Relaxed structures: HfTiAl2

In HfTiAl2, every Al atom was replaced by Ga or Sn. Each began in the structure of HfTiAl2, and the atoms and the lattice relaxed within its symmetry.

HfTiAl2 (P4/mmm), relaxed in LDA (VASP):
{"group": "P4/mmm", "cell": {"a": 4.03, "c": 4.092}, "sites": [["Al", "2e", 0, 0.5, 0.5], ["Hf", "1a", 0, 0, 0], ["Ti", "1c", 0.5, 0.5, 0]]}

HfTiAl2 (P4/mmm), relaxed in r2SCAN-L (VASP):
{"group": "P4/mmm", "cell": {"a": 4.09, "c": 4.125}, "sites": [["Al", "2e", 0, 0.5, 0.5], ["Hf", "1a", 0, 0, 0], ["Ti", "1c", 0.5, 0.5, 0]]}

HfTiAl2 (P4/mmm), relaxed in r2SCAN+rVV10 (VASP):
{"group": "P4/mmm", "cell": {"a": 4.085, "c": 4.133}, "sites": [["Al", "2e", 0, 0.5, 0.5], ["Hf", "1a", 0, 0, 0], ["Ti", "1c", 0.5, 0.5, 0]]}

HfTiGa2 (P4/mmm), relaxed in LDA (VASP):
{"group": "P4/mmm", "cell": {"a": 4.019, "c": 3.945}, "sites": [["Ga", "2e", 0, 0.5, 0.5], ["Hf", "1a", 0, 0, 0], ["Ti", "1c", 0.5, 0.5, 0]]}

HfTiGa2 (P4/mmm), relaxed in r2SCAN-L (VASP):
{"group": "P4/mmm", "cell": {"a": 4.087, "c": 4.016}, "sites": [["Ga", "2e", 0, 0.5, 0.5], ["Hf", "1a", 0, 0, 0], ["Ti", "1c", 0.5, 0.5, 0]]}

HfTiGa2 (P4/mmm), relaxed in r2SCAN+rVV10 (VASP):
{"group": "P4/mmm", "cell": {"a": 4.073, "c": 4.006}, "sites": [["Ga", "2e", 0, 0.5, 0.5], ["Hf", "1a", 0, 0, 0], ["Ti", "1c", 0.5, 0.5, 0]]}

HfTiGa2 (P4/mmm), relaxed in optB88-vdW (CP2K):
{"group": "P4/mmm", "cell": {"a": 4.123, "c": 4.039}, "sites": [["Ga", "2e", 0, 0.5, 0.5], ["Hf", "1a", 0, 0, 0], ["Ti", "1c", 0.5, 0.5, 0]]}

HfTiSn2 (P4/mmm), unstable to distortion according to a learned potential, relaxed in PBEsol (our DFT code):
{"group": "P4/mmm", "cell": {"a": 4.396, "c": 4.162}, "sites": [["Hf", "1a", 0, 0, 0], ["Sn", "2e", 0, 0.5, 0.5], ["Ti", "1c", 0.5, 0.5, 0]]}

HfTiSn2 (P4/mmm), unstable to distortion according to a learned potential, relaxed in LDA (VASP):
{"group": "P4/mmm", "cell": {"a": 4.363, "c": 4.134}, "sites": [["Hf", "1a", 0, 0, 0], ["Sn", "2e", 0, 0.5, 0.5], ["Ti", "1c", 0.5, 0.5, 0]]}

HfTiSn2 (P4/mmm), unstable to distortion according to a learned potential, relaxed in r2SCAN-L (VASP):
{"group": "P4/mmm", "cell": {"a": 4.432, "c": 4.215}, "sites": [["Hf", "1a", 0, 0, 0], ["Sn", "2e", 0, 0.5, 0.5], ["Ti", "1c", 0.5, 0.5, 0]]}

HfTiSn2 (P4/mmm), unstable to distortion according to a learned potential, relaxed in r2SCAN+rVV10 (VASP):
{"group": "P4/mmm", "cell": {"a": 4.41, "c": 4.202}, "sites": [["Hf", "1a", 0, 0, 0], ["Sn", "2e", 0, 0.5, 0.5], ["Ti", "1c", 0.5, 0.5, 0]]}

HfTiSn2 (P4/mmm), unstable to distortion according to a learned potential, relaxed in optB88-vdW (CP2K):
{"group": "P4/mmm", "cell": {"a": 4.483, "c": 4.284}, "sites": [["Hf", "1a", 0, 0, 0], ["Sn", "2e", 0, 0.5, 0.5], ["Ti", "1c", 0.5, 0.5, 0]]}

HfTiSn2 (P4/mmm), held on the lattice of HfTiAl2, relaxed in r2SCAN (our DFT code):
{"group": "P4/mmm", "cell": {"a": 4.096, "c": 4.139}, "sites": [["Hf", "1a", 0, 0, 0], ["Sn", "2e", 0, 0.5, 0.5], ["Ti", "1c", 0.5, 0.5, 0]]}

HfTiSn2 (P4/mmm), held on the lattice of HfTiAl2, relaxed in PBEsol (our DFT code):
{"group": "P4/mmm", "cell": {"a": 4.071, "c": 4.116}, "sites": [["Hf", "1a", 0, 0, 0], ["Sn", "2e", 0, 0.5, 0.5], ["Ti", "1c", 0.5, 0.5, 0]]}

HfTiSn2 (P4/mmm), held on the lattice of HfTiAl2, relaxed in LDA (VASP):
{"group": "P4/mmm", "cell": {"a": 4.03, "c": 4.092}, "sites": [["Hf", "1a", 0, 0, 0], ["Sn", "2e", 0, 0.5, 0.5], ["Ti", "1c", 0.5, 0.5, 0]]}

HfTiSn2 (P4/mmm), held on the lattice of HfTiAl2, relaxed in r2SCAN-L (VASP):
{"group": "P4/mmm", "cell": {"a": 4.09, "c": 4.125}, "sites": [["Hf", "1a", 0, 0, 0], ["Sn", "2e", 0, 0.5, 0.5], ["Ti", "1c", 0.5, 0.5, 0]]}

HfTiSn2 (P4/mmm), held on the lattice of HfTiAl2, relaxed in r2SCAN+rVV10 (VASP):
{"group": "P4/mmm", "cell": {"a": 4.085, "c": 4.133}, "sites": [["Hf", "1a", 0, 0, 0], ["Sn", "2e", 0, 0.5, 0.5], ["Ti", "1c", 0.5, 0.5, 0]]}

HfTiSn2 (P4/mmm), held on the lattice of HfTiAl2, relaxed in optB88-vdW (CP2K):
{"group": "P4/mmm", "cell": {"a": 4.1, "c": 4.175}, "sites": [["Hf", "1a", 0, 0, 0], ["Sn", "2e", 0, 0.5, 0.5], ["Ti", "1c", 0.5, 0.5, 0]]}
